Relaxed structures: ScMnO3

In ScMnO3, one Sc atom in 6 (site 1 of 2) was replaced by Y or Zr. All runs used one cell of 30 atoms, in which the atoms and the lattice relaxed.

ScMnO3 (P63cm), spin-polarized, relaxed in PBEsol (VASP):
{"group": "P6_3cm", "cell": {"a": 5.797, "c": 11.159}, "sites": [["Mn", "6c", 0, 0.3332, 0.0002], ["O", "2a", 0, 0, 0.4716], ["O", "4b", "1/3", "2/3", 0.0239], ["O", "6c", 0, 0.3029, 0.168], ["O", "6c", 0, 0.364, 0.8333], ["Sc", "2a", 0, 0, 0.2769], ["Sc", "4b", "1/3", "2/3", 0.2297]]}

Y substituting for Sc (site 1 of 2) in ScMnO3 (P63cm), 1 in 6, spin-polarized, relaxed in PBEsol (VASP):
{"group": "P31m", "cell": {"a": 5.839, "c": 11.226}, "sites": [["Mn", "3c", 0, 0.336, 0.0032], ["Mn", "3c", 0, 0.6632, 0.497], ["O", "1a", 0, 0, 0.4722], ["O", "1a", 0, 0, 0.9786], ["O", "2b", "1/3", "2/3", 0.0277], ["O", "2b", "1/3", "2/3", 0.5173], ["O", "3c", 0, 0.3043, 0.1695], ["O", "3c", 0, 0.3775, 0.8366], ["O", "3c", 0, 0.6386, 0.3313], ["O", "3c", 0, 0.6817, 0.6646], ["Sc", "1a", 0, 0, 0.2767], ["Sc", "2b", "1/3", "2/3", 0.2299], ["Sc", "2b", "1/3", "2/3", 0.7298], ["Y", "1a", 0, 0, 0.7773]]}

Zr substituting for Sc (site 1 of 2) in ScMnO3 (P63cm), 1 in 6, spin-polarized, relaxed in PBEsol (VASP):
{"group": "P31m", "cell": {"a": 5.834, "c": 11.148}, "sites": [["Mn", "3c", 0, 0.3381, 0.0022], ["Mn", "3c", 0, 0.6684, 0.4987], ["O", "1a", 0, 0, 0.4689], ["O", "1a", 0, 0, 0.9695], ["O", "2b", "1/3", "2/3", 0.0251], ["O", "2b", "1/3", "2/3", 0.5285], ["O", "3c", 0, 0.3032, 0.1689], ["O", "3c", 0, 0.3623, 0.8307], ["O", "3c", 0, 0.6347, 0.3326], ["O", "3c", 0, 0.7029, 0.6694], ["Sc", "1a", 0, 0, 0.2764], ["Sc", "2b", "1/3", "2/3", 0.2298], ["Sc", "2b", "1/3", "2/3", 0.7255], ["Zr", "1a", 0, 0, 0.7806]]}
